Relaxed structures: ScVC2

The amount of Ti in ScVC2 was varied, by putting it in place of one Sc atom in cells of 28 and 16 atoms. In each cell the atoms and the lattice relaxed.

Ti substituting for Sc in ScVC2 (R-3m), 14.3% Ti, relaxed in PBE (VASP):
{"group": "R-3", "cell": {"a": 8.103, "c": 15.322}, "sites": [["C", "6c", 0, 0, 0.2403], ["C", "18f", 0.0453, 0.2308, 0.9101], ["C", "18f", 0.0479, 0.2389, 0.4261], ["Sc", "18f", 0.0488, 0.2392, 0.6669], ["Ti", "3a", 0, 0, 0], ["V", "3b", 0, 0, 0.5], ["V", "18f", 0.0488, 0.2376, 0.1661]]}

Ti substituting for Sc in ScVC2 (R-3m), 25% Ti, relaxed in PBE (VASP):
{"group": "R-3m", "cell": {"a": 6.109, "c": 15.231}, "sites": [["C", "6c", 0, 0, 0.2404], ["C", "18h", 0.0066, 0.5033, 0.7569], ["Sc", "9e", 0, 0.5, 0], ["Ti", "3a", 0, 0, 0], ["V", "3b", 0, 0, 0.5], ["V", "9d", 0, 0.5, 0.5]]}
